Relaxed structures: SrRuO3

Hydrostatic pressure was applied to SrRuO3. The atoms and the lattice relaxed at each pressure.

SrRuO3 (Pm-3m), at 3 GPa, spin-polarized, not the ground state, relaxed in PBE (Quantum ESPRESSO):
{"group": "Pm-3m", "cell": {"a": 3.947}, "sites": [["O", "3d", 0, 0, 0.5], ["Ru", "1a", 0, 0, 0], ["Sr", "1b", 0.5, 0.5, 0.5]]}

SrRuO3 (Pm-3m), at 3 GPa, spin-polarized, not the ground state, relaxed in PBEsol (VASP):
{"group": "Pm-3m", "cell": {"a": 3.892}, "sites": [["O", "3d", 0, 0, 0.5], ["Ru", "1a", 0, 0, 0], ["Sr", "1b", 0.5, 0.5, 0.5]]}

SrRuO3 (Pm-3m), at 6 GPa, spin-polarized, not the ground state, relaxed in PBE (Quantum ESPRESSO):
{"group": "Pm-3m", "cell": {"a": 3.926}, "sites": [["O", "3d", 0, 0, 0.5], ["Ru", "1a", 0, 0, 0], ["Sr", "1b", 0.5, 0.5, 0.5]]}

SrRuO3 (Pm-3m), at 6 GPa, spin-polarized, not the ground state, relaxed in PBEsol (VASP) (doubtful):
{"group": "Pm-3m", "cell": {"a": 3.872}, "sites": [["O", "3d", 0, 0, 0.5], ["Ru", "1a", 0, 0, 0], ["Sr", "1b", 0.5, 0.5, 0.5]]}

SrRuO3 (Pm-3m), at 12 GPa, spin-polarized, not the ground state, relaxed in PBE (Quantum ESPRESSO):
{"group": "Pm-3m", "cell": {"a": 3.886}, "sites": [["O", "3d", 0, 0, 0.5], ["Ru", "1a", 0, 0, 0], ["Sr", "1b", 0.5, 0.5, 0.5]]}

SrRuO3 (Pm-3m), at 12 GPa, spin-polarized, not the ground state, relaxed in PBEsol (VASP) (doubtful):
{"group": "Pm-3m", "cell": {"a": 3.837}, "sites": [["O", "3d", 0, 0, 0.5], ["Ru", "1a", 0, 0, 0], ["Sr", "1b", 0.5, 0.5, 0.5]]}

SrRuO3 (Pm-3m), at 12 GPa, spin-polarized, not the ground state, relaxed in r2SCAN (VASP):
{"group": "Pm-3m", "cell": {"a": 3.875}, "sites": [["O", "3d", 0, 0, 0.5], ["Ru", "1a", 0, 0, 0], ["Sr", "1b", 0.5, 0.5, 0.5]]}
